Computed properties of Ti2NbAl3 (P-3m1)

The starting structure is that of Ti (P6/mmm), with 1/2 of the Ti replaced by Al and 1/6 of the Ti replaced by Nb in one ordered arrangement.

How was it computed?
The geometry is from PBEsol (GPAW, 550 eV cutoff) under symmetry constraints. Values from the machine-learned potential MACE-MPA-0 follow a separate relaxation.

Computing times, on virtual CPUs of a shared server
Method | k-points | One run
PBEsol (GPAW) | 9×9×6 | 2.7 min on 2 CPUs
MACE-MPA-0 | n/a | under 1 s on 1 CPU
One run is the wall time to compute the 6-atom cell from scratch, at fixed geometry with those k-points, plus any analysis of its bands, orbitals and charges, which differs between methods.

The density of states is a broadened average over interpolated bands, and can be 20% or more from the value at the Fermi level itself.

Where are the atoms?
Trigonal, P-3m1 (No. 164), with a = 4.508 Å, c = 5.484 Å
Al 1a (0, 0, 0), 2d (2/3, 1/3, 0.226)
Ti 2d (1/3, 2/3, 0.293)
Nb 1b (0, 0, 1/2)

What does the calculation predict?
Formation energy (eV/atom): PBEsol gives −0.272, MACE-MPA-0 gives −0.267
Volume per atom (Å³): PBEsol gives 16.08, MACE-MPA-0 gives 16.46
Bulk modulus (GPa): MACE-MPA-0 gives 123
Density of states at E_F (states/eV per atom): PBEsol gives 0.65
Shear modulus (GPa): MACE-MPA-0 gives 43
Highest phonon at Γ (cm⁻¹): MACE-MPA-0 gives 328

It has no band gap in PBEsol, and the states at the Fermi level are mainly Ti d and Nb d.

What is known of its stability?
At 0 K, PBEsol in the program VASP finds no imaginary vibration at the zone centre.